Relaxed structures: Ba2Cu2PAs

In Ba2Cu2PAs, a fraction x of the As atoms was replaced by Sb. Every composition used one cell of 12 atoms with 2 of these sites, and the atoms and the lattice relaxed.

Ba2Cu2PAs (Amm2), relaxed in PBEsol (GPAW):
{"group": "Amm2", "cell": {"a": 9.166, "b": 4.219, "c": 7.319}, "sites": [["As", "2b", 0.5, 0, 0.6666], ["Ba", "4c", 0.2451, 0, 0.9999], ["Cu", "2a", 0, 0, 0.6665], ["Cu", "2b", 0.5, 0, 0.3338], ["P", "2a", 0, 0, 0.3332]]}

Ba2Cu2PSb (Amm2), relaxed in PBEsol (GPAW):
{"group": "Amm2", "cell": {"a": 9.342, "b": 4.35, "c": 7.541}, "sites": [["Ba", "4c", 0.2346, 0, 0], ["Cu", "2a", 0, 0, 0.6669], ["Cu", "2b", 0.5, 0, 0.3335], ["P", "2a", 0, 0, 0.333], ["Sb", "2b", 0.5, 0, 0.6668]]}
